Mg2La2AgAu3Al2 (C2)

This crystal was derived from MgLaAu2Al (I-4m2) by replacing 25% of the Au by Ag in an ordered pattern.

How was it computed?
Our DFT code relaxed the cell in PBEsol, with our DFT code's soft PAW datasets, plane waves to 420 eV, Gaussian smearing of 0.1 eV. A copy was also relaxed with the machine-learned potential PET-OMat-S, r2SCAN (our DFT code) and BEEF-vdW (VASP).

Computing times, on virtual CPUs of a shared AMD EPYC server
Method | k-points | One run
PBEsol (our DFT code) | 6×5×6 | 78 s on 1 CPU
BEEF-vdW (VASP) | 6×5×6 | not given
r2SCAN (our DFT code) | 6×5×6 | 91 s on 1 CPU
PET-OMat-S | n/a | under 1 s on 1 CPU
One run is the wall time to compute the 10-atom cell from scratch, at fixed geometry with those k-points, plus any analysis of its bands, orbitals and charges, which differs between methods.

BEEF-vdW is a GGA with nonlocal correlation for dispersion forces, fitted with surface chemistry in mind. The density of states is a broadened average over interpolated bands, and can be 20% or more from the value at the Fermi level itself.

Where are the atoms?
data_Mg2La2AgAu3Al2
_symmetry_space_group_name_H-M 'C2'
_symmetry_Int_Tables_number 5
_cell_length_a 6.01
_cell_length_b 11.922
_cell_length_c 6.03
_cell_angle_alpha 90
_cell_angle_beta 90.83
_cell_angle_gamma 90
loop_
_atom_site_label
_atom_site_fract_x
_atom_site_fract_y
_atom_site_fract_z
Mg1 0.2497 0.2488 0.2493
Al1 0.2472 0.7497 0.2527
La1 0 0.0013 0
La2 0 0.5011 0.5
Ag1 0 0.3854 0
Au1 0 0.884 0.5
Au2 0 0.1161 0.5
Au3 0 0.6152 0

What is known of its stability?
At 0 K, PBEsol finds almost no stiffness against one strain, though r2SCAN finds no imaginary vibration at the zone centre.

What does the calculation predict?
Property | PBEsol | PET-OMat-S | r2SCAN | BEEF-vdW
Formation energy (eV/atom) | −0.579 | −0.605 | −0.631 | −0.541
Volume per atom (Å³) | 21.60 | 22.46 | 22.12 | 22.90
Bulk modulus (GPa) | n/a | 72 | 80 | n/a
Density of states within 0.4 eV of E_F (states/eV per atom) | 0.68 | n/a | 0.64 | 0.71
Shear modulus (GPa) | n/a | 15 | 13 | n/a
Debye temperature from elasticity (K) | n/a | 164 | 151 | n/a

It has no band gap in PBEsol, and the states at the Fermi level are mainly La d and Al p.